Relaxed structures from a DFT study of Pd on Si's site in Si3N4 (P31c)

They can include metastable forms and reference structures, such as a clean host or a free molecule. Learned potentials proposed many of the starting structures, and made any amorphous part.

A periodic cell (N48PdSi35, charge -2, atomic moments summing to 1.7 μB), relaxed in r2SCAN:
84
Lattice="3.8763 -6.7139 5.6197 -7.7525 0 5.6197 -3.8763 -6.7139 -5.6197" pbc="T T T"
N -3.833 -6.777 -3.998
N -2.687 -8.881 -2.616
N -6.359 -6.759 -2.554
N -2.583 -4.598 -2.593
N -5.033 -9.339 -1.298
N -8.795 -6.405 -1.258
N -1.014 -6.342 -1.277
N -1.148 -2.635 -1.281
Si -3.552 -8.403 -1.177
N -3.891 -6.674 -1.214
Si -5.519 -6.126 -1.161
Si -2.557 -5.576 -1.169
N -5.684 -4.401 -1.15
Si -6.157 -9.6 -0.007
Si -7.962 -7.266 0.003
Si -0.179 -7.233 -0.039
Si -5.24 -3.264 0.037
Si -2.303 -2.884 0.001
Pd -1.174 -10.097 0.097
N -2.749 -8.699 0.225
N -6.319 -6.752 0.232
N -2.675 -4.571 0.223
N -5.582 -9.03 1.548
N -8.76 -7.042 1.541
N -1.013 -7.033 1.507
N -1.687 -2.314 1.529
Si -10.29 -7.878 1.638
Si -2.557 -7.836 1.619
N -5.011 -4.06 1.562
Si 0.31 -11.781 1.694
Si -5.493 -7.293 1.656
N -3.881 -6.686 1.685
Si -3.558 -5.003 1.655
Si -1.616 -0.559 1.652
N -1.22 -11.196 1.866
N -0.018 -4.505 2.428
N -3.896 -11.204 2.519
N -7.73 -4.469 2.471
Si -4.096 -12.885 2.829
Si -5.226 -10.164 2.817
Si -7.964 -6.157 2.813
Si -0.213 -6.192 2.788
Si 1.562 -3.852 2.766
Si -6.171 -3.814 2.806
Si -9.087 -3.436 2.786
Si -1.334 -3.449 2.795
Si -2.327 -10.566 2.886
N -6.513 -11.315 3.037
N -2.631 -8.848 3.031
N 1.375 -6.839 3.022
N -6.31 -6.66 3.03
N -2.626 -4.595 3.036
N -6.542 -2.129 3.024
N 2.168 -4.573 4.127
N -4.949 -9.379 4.341
N -1.017 -6.403 4.341
N -5.536 -4.384 4.318
Si -3.528 -8.415 4.444
Si 2.226 -6.197 4.4
Si -6.466 -12.302 4.467
N -3.86 -6.711 4.467
Si -5.487 -6.115 4.459
Si -2.544 -5.586 4.456
Si -7.431 -1.713 4.454
N -7.517 -8.738 4.998
N -0.008 -8.957 5.309
N -3.852 -2.231 5.283
Si -6.17 -9.569 5.568
Si -0.213 -7.265 5.621
Si -5.197 -3.266 5.589
N 1.433 -6.772 5.829
N -2.656 -4.576 5.844
N -6.479 -2.129 5.815
N -6.565 -11.274 5.853
N -2.617 -8.793 5.853
N -6.304 -6.606 5.877
N -5.538 -9.03 7.119
N -5.022 -4.068 7.104
Si -5.511 -7.295 7.245
N -1.024 -7.013 7.158
Si -2.56 -7.813 7.271
N -3.879 -6.699 7.28
Si -3.574 -4.994 7.273
N -3.874 -6.746 10.076

A periodic cell (N96PdSi71, charge -2, atomic moments summing to 1.7 μB), relaxed in r2SCAN:
168
Lattice="0 13.4278 0 11.6288 6.7139 0 -3.8763 6.7139 -11.2395" pbc="T T T"
Si 7.514 19.566 -11.236
Si 2.518 23.593 -11.237
N 5.308 13.4 -11.061
N -2.657 8.829 -11.009
N 1.245 11.325 -11.018
N -2.467 13.467 -10.994
N 1.204 15.561 -11.025
N -2.617 17.985 -11.021
N 4.943 18.217 -10.965
N 1.419 20.121 -11.024
N 5.062 22.28 -11.022
N 2.714 9.366 -9.7
N -1.679 11.111 -9.719
N 2.851 13.132 -9.712
N -1.152 16.045 -9.719
N 2.153 17.831 -9.695
N -1.022 19.819 -9.711
N 6.717 19.852 -9.693
N 6.061 24.549 -9.72
Si 1.317 12.315 -9.597
Si -1.642 12.845 -9.608
Si 6.127 12.872 -9.619
N -0.003 13.428 -9.588
N 7.765 13.411 -9.609
Si 0.316 15.126 -9.596
Si 8.056 15.134 -9.58
Si -2.56 19.01 -9.617
Si 5.173 19.054 -9.572
Si 2.243 19.569 -9.593
Si 4.174 21.864 -9.586
N 3.844 20.194 -9.525
N 6.653 16.003 -9.435
N 7.742 22.382 -8.752
N 0.012 8.949 -8.75
N 3.872 15.68 -8.711
Si -1.346 9.981 -8.452
Si -2.315 16.315 -8.464
Si -0.233 7.264 -8.431
Si 1.569 9.613 -8.43
Si 3.658 13.99 -8.43
Si 5.452 16.344 -8.367
Si 2.521 16.708 -8.423
Si 7.53 20.69 -8.438
Si 6.395 23.424 -8.44
N -2.573 8.789 -8.214
N 1.207 11.3 -8.209
N -2.458 13.445 -8.213
N 5.288 13.432 -8.214
N 1.242 15.539 -8.208
N -2.675 18.001 -8.229
N 5.069 18.035 -8.173
N 1.407 20.16 -8.204
N 5.113 22.278 -8.204
N -1.029 7.013 -6.892
N 2.178 9.03 -6.899
N -1.167 10.801 -6.912
N 6.585 10.812 -6.906
N 2.841 13.725 -6.899
N -1.693 15.741 -6.945
N 2.704 17.527 -6.885
N 6.72 20.455 -6.9
Si 2.236 7.293 -6.785
Si 0.3 11.726 -6.791
Si 8.053 11.738 -6.813
N -0.008 13.427 -6.781
N 7.736 13.434 -6.803
Si -1.639 14.008 -6.796
Si 6.101 14.01 -6.787
Si 9.068 14.539 -6.794
Si 1.312 14.55 -6.78
N 5.975 15.732 -6.801
Si 4.175 18.446 -6.768
N 3.867 20.151 -6.755
Si 5.187 21.268 -6.791
N 0.011 17.917 -5.984
N 3.866 11.182 -5.933
N 7.733 17.887 -5.921
Si -1.348 16.895 -5.704
Si -0.221 6.161 -5.621
Si 2.515 10.153 -5.623
Si 5.444 10.537 -5.624
Si 3.643 12.87 -5.62
Si 6.372 16.861 -5.581
Si 1.561 17.238 -5.616
Si 9.313 17.226 -5.642
Si 7.512 19.58 -5.629
N 1.416 6.7 -5.394
N 5.081 8.85 -5.404
N 1.236 11.313 -5.407
N 9.001 11.333 -5.446
N 5.29 13.376 -5.403
N 8.944 15.546 -5.408
N 1.199 15.554 -5.395
N 5.095 18.023 -5.377
N 9.16 20.103 -5.418
N -1.178 16.073 -4.22
N -1.03 6.387 -4.086
N 2.713 9.321 -4.102
N 6.06 11.098 -4.091
N 2.83 13.117 -4.091
N 6.594 16.051 -4.053
N 2.165 17.821 -4.082
N 9.975 17.776 -4.132
N 6.688 19.833 -4.11
Si 2.23 6.128 -3.969
N 3.858 6.709 -3.965
Si 4.186 8.407 -3.982
Si 1.293 12.305 -3.977
Si 9.06 12.285 -3.989
Si 6.113 12.834 -3.975
N -0.039 13.416 -3.972
N 7.743 13.416 -3.996
Si 0.256 15.136 -3.964
Si 8.057 15.117 -3.977
Si 5.172 19.018 -3.969
Si 9.97 19.504 -4.003
N 7.737 8.899 -3.167
N 0.002 8.923 -3.136
N 3.875 15.665 -3.137
Si 9.326 9.557 -2.913
Si -0.234 7.24 -2.794
Si 7.524 7.21 -2.82
Si 1.571 9.577 -2.826
Si 6.412 9.958 -2.821
Si 3.632 13.982 -2.812
Si 5.436 16.321 -2.796
Si 2.514 16.686 -2.804
Si 10.282 16.673 -2.827
N 1.417 6.731 -2.585
N 5.109 8.818 -2.597
N 1.212 11.26 -2.61
N 8.917 11.253 -2.629
N 5.278 13.448 -2.599
N 1.258 15.508 -2.614
N 8.994 15.535 -2.601
N 5.081 18.009 -2.583
N 9.077 19.913 -2.61
N 10.161 8.726 -1.749
N 2.734 4.058 -1.272
N 6.708 7.01 -1.283
Si 10.012 7.159 -1.287
N 2.199 9.021 -1.295
N 6.581 10.79 -1.299
N 2.837 13.73 -1.279
N 10.587 13.754 -1.268
N 6.034 15.749 -1.262
N 10.479 17.479 -1.285
Si 4.174 5.002 -1.16
N 3.865 6.707 -1.159
Si 2.233 7.285 -1.154
Si 5.182 7.83 -1.171
Si 0.335 11.667 -1.169
Si 8.055 11.731 -1.167
N 0.025 13.335 -1.166
N 7.721 13.453 -1.224
Si 6.107 14.012 -1.177
Si 1.276 14.538 -1.163
Si 9.051 14.544 -1.168
N 0.075 4.556 -0.415
N 3.883 11.187 -0.325
N 7.748 17.904 -0.316
Pd 10.072 9.928 -0.112
Si 1.522 3.82 -0.015
Si 7.537 6.168 -0.009
Si 2.547 10.139 -0.015
Si 5.458 10.537 -0.006
Si 3.654 12.876 -0.009
Si 9.321 17.247 -0.008

A periodic cell (N96PdSi71, atomic moments summing to 1.6 μB), relaxed in r2SCAN:
168
Lattice="0 13.4278 0 11.6288 6.7139 0 -3.8763 6.7139 -11.2395" pbc="T T T"
Si 7.54 19.727 -11.229
Si 2.528 23.576 -11.234
N -2.877 8.943 -11.068
N 1.254 11.315 -11.016
N 5.299 13.379 -11.031
N -2.433 13.511 -10.99
N 1.207 15.57 -11.023
N -2.619 18.015 -11.026
N 5.164 18.096 -11.039
N 1.426 20.123 -11.019
N 5.07 22.278 -11.023
N 2.72 9.332 -9.702
N -1.681 11.129 -9.71
N 2.851 13.125 -9.704
N -1.152 16.057 -9.716
N 2.186 17.828 -9.706
N -1.032 19.847 -9.711
N 6.744 19.85 -9.693
N 6.062 24.535 -9.708
Si 1.322 12.308 -9.593
Si 6.117 12.844 -9.598
Si -1.623 12.876 -9.591
N 0.01 13.434 -9.589
N 7.763 13.397 -9.602
Si 0.316 15.137 -9.598
Si -2.55 19.003 -9.604
Si 5.217 19.009 -9.598
Si 2.254 19.562 -9.597
N 3.887 20.134 -9.588
Si 4.19 21.837 -9.595
Si 8.044 15.088 -9.529
N 6.551 15.879 -9.473
N 0.007 8.955 -8.756
N 3.843 15.663 -8.707
N 7.753 22.384 -8.742
Si -0.218 7.267 -8.43
Si 1.577 9.607 -8.43
Si -1.336 9.993 -8.432
Si 3.649 13.972 -8.416
Si -2.302 16.318 -8.444
Si 2.503 16.707 -8.42
Si 7.536 20.702 -8.414
Si 6.398 23.413 -8.43
Si 5.391 16.311 -8.341
N -2.591 8.811 -8.216
N 1.205 11.293 -8.21
N 5.29 13.434 -8.203
N -2.453 13.452 -8.206
N 1.226 15.55 -8.202
N -2.663 18.003 -8.215
N 5.086 18.011 -8.196
N 1.424 20.165 -8.212
N 5.122 22.254 -8.212
N -1.021 7.022 -6.895
N 2.179 9.031 -6.896
N -1.163 10.809 -6.903
N 6.591 10.809 -6.9
N 2.835 13.724 -6.889
N -1.688 15.745 -6.916
N 2.708 17.537 -6.895
N 6.722 20.448 -6.894
Si 2.242 7.297 -6.785
Si 0.31 11.73 -6.785
Si 8.06 11.732 -6.799
N -0.005 13.43 -6.78
N 7.747 13.435 -6.796
Si -1.632 14.013 -6.787
Si 6.108 14 -6.773
Si 9.076 14.543 -6.78
Si 1.311 14.553 -6.783
N 5.996 15.73 -6.815
Si 4.182 18.451 -6.781
N 3.872 20.15 -6.778
Si 5.192 21.267 -6.786
N 3.871 11.188 -5.93
N 0.004 17.913 -5.944
N 7.74 17.893 -5.928
Si -1.351 16.882 -5.655
Si -0.219 6.167 -5.616
Si 2.521 10.156 -5.621
Si 5.446 10.54 -5.62
Si 3.645 12.873 -5.611
Si 6.384 16.869 -5.587
Si 9.318 17.243 -5.629
Si 1.569 17.255 -5.619
Si 7.522 19.583 -5.623
N 1.421 6.698 -5.396
N 5.082 8.852 -5.403
N 1.243 11.318 -5.402
N 9.002 11.328 -5.424
N 5.291 13.389 -5.391
N 1.21 15.567 -5.4
N 8.952 15.559 -5.406
N 5.104 18.028 -5.393
N 9.167 20.112 -5.414
N -1.028 6.41 -4.084
N 2.717 9.332 -4.095
N 6.056 11.111 -4.085
N 2.837 13.125 -4.077
N -1.175 16.045 -4.149
N 6.593 16.049 -4.064
N 2.18 17.831 -4.083
N 9.956 17.808 -4.11
N 6.704 19.829 -4.103
Si 2.242 6.138 -3.971
N 3.869 6.715 -3.969
Si 4.188 8.416 -3.979
Si 1.304 12.311 -3.977
Si 9.066 12.302 -3.988
Si 6.114 12.841 -3.967
N -0.02 13.428 -3.972
N 7.745 13.424 -3.978
Si 0.287 15.134 -3.991
Si 8.059 15.125 -3.98
Si 5.182 19.021 -3.978
Si 9.985 19.536 -3.999
N 7.714 8.92 -3.203
N 0.006 8.956 -3.139
N 3.877 15.664 -3.132
Si 9.283 9.573 -2.892
Si 7.518 7.239 -2.825
Si -0.217 7.275 -2.815
Si 1.576 9.608 -2.823
Si 6.4 9.973 -2.82
Si 3.643 13.985 -2.802
Si 5.447 16.317 -2.799
Si 2.527 16.694 -2.822
Si 10.279 16.695 -2.82
N 1.426 6.744 -2.583
N 5.108 8.83 -2.588
N 1.21 11.291 -2.598
N 8.949 11.264 -2.629
N 5.283 13.443 -2.582
N 8.991 15.549 -2.603
N 1.229 15.551 -2.606
N 5.099 18.008 -2.592
N 9.117 20.03 -2.613
N 9.882 8.852 -1.491
N 2.773 4.056 -1.278
N 6.722 7.02 -1.28
N 2.206 9.042 -1.296
N 6.614 10.785 -1.282
N 2.827 13.781 -1.251
N 10.603 13.806 -1.279
N 6.057 15.735 -1.269
N 10.471 17.506 -1.28
Si 4.219 5.016 -1.171
N 3.883 6.711 -1.162
Si 9.971 7.199 -1.225
Si 2.264 7.315 -1.171
Si 5.196 7.84 -1.167
Si 0.32 11.7 -1.169
Si 8.101 11.703 -1.181
N -0.006 13.391 -1.169
N 7.755 13.416 -1.183
Si 6.127 13.997 -1.168
Si 1.261 14.554 -1.193
Si 9.05 14.563 -1.176
N 0.188 4.71 -0.486
N 3.887 11.205 -0.323
N 7.748 17.899 -0.313
Si 1.626 3.885 -0.018
Si 7.527 6.159 -0.001
Pd 10.558 10.061 -0.01
Si 2.544 10.159 -0.012
Si 5.461 10.542 -0.007
Si 3.656 12.891 0.001
Si 9.32 17.25 -0.002

A periodic cell (N96PdSi71, charge +2), relaxed in r2SCAN:
168
Lattice="0 13.4278 0 11.6288 6.7139 0 -3.8763 6.7139 -11.2395" pbc="T T T"
Si -2.197 10.569 -11.234
Si 7.511 19.754 -11.21
N -2.879 8.93 -11.081
N 1.253 11.311 -11.023
N -2.444 13.448 -11.011
N 5.298 13.393 -11.027
N 1.205 15.565 -11.026
N -2.623 18.012 -11.025
N 5.168 18.061 -11.045
N 1.424 20.119 -11.024
N 5.077 22.269 -11.029
N 2.72 9.327 -9.71
N -1.671 11.115 -9.698
N 2.851 13.123 -9.71
N -1.159 16.041 -9.72
N 2.189 17.825 -9.717
N 6.73 19.849 -9.684
N -1.039 19.853 -9.718
N 6.061 24.533 -9.714
Si 1.323 12.302 -9.598
Si 6.113 12.831 -9.597
Si -1.618 12.865 -9.581
N 0.007 13.427 -9.595
N 7.754 13.405 -9.604
Si 0.314 15.131 -9.602
Si -2.548 18.998 -9.605
Si 5.208 19.014 -9.584
Si 2.249 19.557 -9.603
N 3.886 20.127 -9.601
Si 4.19 21.837 -9.6
Si 8.092 15.072 -9.532
N 6.612 16.001 -9.504
N 0.008 8.947 -8.757
N 3.85 15.666 -8.737
N 7.753 22.382 -8.747
Si -0.212 7.258 -8.434
Si 1.581 9.603 -8.434
Si -1.316 9.99 -8.41
Si 3.645 13.971 -8.426
Si -2.302 16.317 -8.446
Si 2.496 16.708 -8.431
Si 7.534 20.707 -8.402
Si 6.396 23.41 -8.432
Si 5.368 16.33 -8.342
N -2.586 8.812 -8.212
N 1.203 11.289 -8.216
N -2.456 13.448 -8.21
N 5.298 13.458 -8.22
N 1.23 15.544 -8.21
N -2.664 18.002 -8.217
N 5.081 18.015 -8.195
N 1.427 20.157 -8.217
N 5.122 22.248 -8.218
N -1.017 7.014 -6.902
N 2.183 9.028 -6.902
N -1.157 10.809 -6.891
N 6.588 10.811 -6.907
N 2.844 13.729 -6.897
N -1.687 15.742 -6.918
N 6.034 15.733 -6.859
N 2.71 17.527 -6.903
N 6.72 20.448 -6.891
Si 2.241 7.297 -6.789
Si 0.319 11.729 -6.786
Si 8.061 11.723 -6.798
N -0.003 13.427 -6.784
N 7.754 13.431 -6.796
Si -1.628 14.012 -6.79
Si 6.119 13.992 -6.781
Si 1.314 14.549 -6.79
Si 9.087 14.533 -6.772
Si 4.173 18.454 -6.774
N 3.871 20.149 -6.785
Si 5.189 21.267 -6.787
N 3.872 11.188 -5.938
N 0.004 17.906 -5.943
N 7.748 17.896 -5.938
Si -1.348 16.876 -5.657
Si -0.214 6.162 -5.623
Si 2.524 10.153 -5.626
Si 5.444 10.537 -5.627
Si 3.646 12.871 -5.618
Si 6.398 16.874 -5.598
Si 9.32 17.244 -5.625
Si 1.571 17.251 -5.625
Si 7.526 19.585 -5.625
N 1.423 6.693 -5.402
N 5.083 8.85 -5.404
N 1.246 11.314 -5.404
N 9 11.316 -5.42
N 5.292 13.399 -5.403
N 1.21 15.563 -5.407
N 8.954 15.558 -5.408
N 5.111 18.021 -5.401
N 9.171 20.116 -5.414
N -1.029 6.407 -4.093
N 2.713 9.328 -4.099
N 6.055 11.111 -4.092
N 2.843 13.124 -4.083
N -1.174 16.034 -4.137
N 6.59 16.044 -4.081
N 2.184 17.827 -4.091
N 9.943 17.817 -4.099
N 6.714 19.821 -4.099
Si 2.245 6.134 -3.982
N 3.872 6.71 -3.974
Si 4.183 8.412 -3.986
Si 1.315 12.303 -3.981
Si 9.069 12.307 -3.999
Si 6.114 12.841 -3.978
N -0.008 13.425 -3.974
N 7.747 13.423 -3.98
Si 0.3 15.127 -4
Si 8.06 15.125 -3.983
Si 5.184 19.015 -3.984
Si 10 19.545 -4.01
N 7.708 8.93 -3.188
N 0.003 8.952 -3.136
N 3.876 15.661 -3.133
Si 9.262 9.595 -2.925
Si 7.502 7.248 -2.825
Si -0.217 7.27 -2.829
Si 1.576 9.602 -2.825
Si 6.375 9.978 -2.825
Si 3.655 13.979 -2.813
Si 5.449 16.311 -2.806
Si 2.529 16.691 -2.836
Si 10.277 16.694 -2.819
N 1.419 6.724 -2.589
N 5.102 8.824 -2.592
N 1.215 11.286 -2.599
N 8.963 11.271 -2.626
N 5.291 13.44 -2.59
N 8.991 15.544 -2.604
N 1.223 15.556 -2.605
N 5.098 18.002 -2.599
N 9.143 20.107 -2.618
N 9.874 8.888 -1.45
N 2.758 4.066 -1.287
N 6.721 7.02 -1.283
N 2.193 9.028 -1.29
N 6.61 10.783 -1.286
N 2.836 13.774 -1.26
N 10.596 13.771 -1.289
N 6.068 15.731 -1.278
N 10.469 17.514 -1.284
Si 4.226 5.015 -1.178
N 3.878 6.706 -1.166
Si 9.992 7.17 -1.204
Si 2.261 7.303 -1.188
Si 5.19 7.839 -1.169
Si 0.327 11.69 -1.173
Si 8.082 11.7 -1.2
N 0.004 13.392 -1.167
N 7.757 13.405 -1.18
Si 6.122 13.996 -1.171
Si 1.283 14.537 -1.214
Si 9.047 14.558 -1.183
N 0.156 4.658 -0.345
N 3.881 11.197 -0.323
N 7.754 17.9 -0.321
Si 7.521 6.156 -0.006
Pd 10.54 10.014 -0.037
Si 2.539 10.149 -0.011
Si 5.453 10.536 -0.01
Si 3.656 12.882 -0.002
Si 6.408 16.861 -0.003
Si 9.321 17.241 -0.008

A periodic cell (N96PdSi71, charge -4), relaxed in r2SCAN:
168
Lattice="0 13.4278 0 11.6288 6.7139 0 -3.8763 6.7139 -11.2395" pbc="T T T"
Si 1.613 17.247 -11.238
Si 2.525 23.59 -11.234
Si 5.465 24.031 -11.197
N 5.302 13.355 -11.092
N -2.582 17.964 -11.051
N -2.489 8.801 -11.009
N 1.24 11.314 -11.018
N -2.462 13.502 -10.99
N 1.219 15.558 -11.018
N 5.017 18.186 -11.003
N 1.446 20.113 -11.029
N 5.077 22.316 -11.017
Pd 6.454 16.605 -10.558
N 2.712 9.354 -9.699
N -1.661 11.129 -9.725
N 2.835 13.124 -9.713
N 7.905 13.334 -9.681
N -1.144 16.045 -9.714
N 2.166 17.828 -9.682
N -0.956 19.765 -9.708
N 6.723 19.863 -9.699
N 6.081 24.627 -9.7
Si 1.313 12.31 -9.602
Si -1.645 12.858 -9.616
Si 6.165 13.166 -9.571
N -0.002 13.431 -9.587
Si 0.323 15.126 -9.591
Si 8.051 15.09 -9.643
Si -2.493 18.948 -9.625
Si 5.193 19.007 -9.597
Si 2.271 19.568 -9.593
Si 4.194 21.865 -9.591
N 3.87 20.191 -9.534
N 6.376 15.019 -9.245
N 0 8.947 -8.742
N 3.827 15.636 -8.673
N 7.743 22.399 -8.741
Si -1.365 9.99 -8.466
Si 5.457 16.288 -8.495
Si 6.392 23.478 -8.465
Si -0.219 7.254 -8.44
Si 1.563 9.608 -8.433
Si 3.637 13.94 -8.392
Si -2.306 16.303 -8.441
Si 2.523 16.697 -8.403
Si 7.522 20.708 -8.449
N -2.633 8.847 -8.234
N 1.201 11.295 -8.211
N -2.46 13.462 -8.216
N 1.213 15.554 -8.188
N -2.627 17.985 -8.206
N 5.024 18.02 -8.18
N 1.425 20.169 -8.205
N 5.121 22.295 -8.204
N 5.175 13.242 -8.082
N -1.045 7.026 -6.909
N 2.176 9.037 -6.895
N -1.171 10.804 -6.912
N 6.609 10.803 -6.892
N 2.791 13.707 -6.873
N -1.693 15.737 -6.905
N 2.686 17.538 -6.871
N 6.723 20.465 -6.899
Si 2.243 7.3 -6.784
Si 0.298 11.724 -6.793
Si 8.062 11.748 -6.82
N -0.022 13.424 -6.78
N 7.718 13.443 -6.824
Si -1.648 14.005 -6.793
Si 6.07 14.034 -6.812
Si 1.289 14.554 -6.773
Si 9.036 14.564 -6.831
N 5.966 15.77 -6.825
Si 4.171 18.446 -6.775
Si 5.192 21.282 -6.797
N 3.87 20.162 -6.748
N 3.876 11.186 -5.92
N -0.011 17.919 -5.948
N 7.729 17.902 -5.915
Si -0.24 6.175 -5.625
Si 2.522 10.163 -5.622
Si 5.46 10.546 -5.625
Si 3.654 12.877 -5.622
Si -1.365 16.883 -5.639
Si 6.359 16.871 -5.602
Si 9.308 17.241 -5.639
Si 1.548 17.251 -5.608
Si 7.511 19.594 -5.624
N 1.409 6.702 -5.399
N 5.084 8.858 -5.401
N 1.236 11.314 -5.406
N 8.997 11.344 -5.432
N 5.285 13.419 -5.381
N 1.184 15.566 -5.391
N 8.946 15.557 -5.42
N 5.098 18.048 -5.375
N 9.162 20.105 -5.415
N -1.174 2.644 -4.13
N -1.035 6.415 -4.088
N 2.715 9.332 -4.099
N 6.063 11.115 -4.089
N 2.841 13.115 -4.089
N 6.598 16.069 -4.06
N 2.168 17.828 -4.079
N 9.963 17.798 -4.12
N 6.702 19.856 -4.098
Si 2.231 6.137 -3.97
N 3.861 6.723 -3.96
Si 4.192 8.421 -3.976
Si 1.303 12.31 -3.976
Si 9.058 12.3 -3.981
Si 6.12 12.853 -3.981
N -0.023 13.425 -3.985
N 7.747 13.435 -4.002
Si 0.274 15.14 -3.958
Si 8.063 15.134 -3.984
Si 5.183 19.035 -3.966
Si 9.979 19.532 -3.991
N 7.758 8.939 -3.156
N 0.003 8.944 -3.132
N 3.88 15.667 -3.136
Si -0.235 7.258 -2.79
Si 7.545 7.257 -2.814
Si 1.572 9.594 -2.82
Si 9.356 9.593 -2.772
Si 6.431 9.982 -2.812
Si 3.653 13.976 -2.816
Si 5.444 16.327 -2.799
Si 2.521 16.695 -2.798
Si 10.282 16.698 -2.81
N 1.418 6.743 -2.59
N 5.124 8.832 -2.595
N 1.207 11.277 -2.606
N 8.928 11.29 -2.622
N 5.298 13.454 -2.595
N 1.27 15.508 -2.609
N 9 15.55 -2.604
N 5.091 18.017 -2.586
N 9.126 20.027 -2.614
N 10.021 8.908 -1.44
N 2.747 4.072 -1.282
N 6.717 7.012 -1.286
N 2.223 9.017 -1.31
N 6.6 10.81 -1.292
N 2.862 13.692 -1.296
N 10.602 13.773 -1.264
N 6.038 15.751 -1.264
N 10.479 17.509 -1.279
Si 4.18 5.004 -1.163
N 3.877 6.711 -1.161
Si 2.239 7.285 -1.153
Si 10.003 7.284 -1.234
Si 5.197 7.832 -1.171
Si 0.326 11.708 -1.158
Si 8.1 11.738 -1.151
N 0.021 13.389 -1.191
N 7.745 13.469 -1.219
Si 6.132 14.015 -1.177
Si 1.32 14.537 -1.157
Si 9.068 14.57 -1.155
N 0.101 4.55 -0.431
N 3.914 11.168 -0.335
N 7.74 17.902 -0.317
Si 1.522 3.812 -0.016
Si 7.548 6.165 -0.004
Si 2.571 10.125 -0.026
Si 11.4 12.824 -0.006
Si 3.688 12.856 -0.019
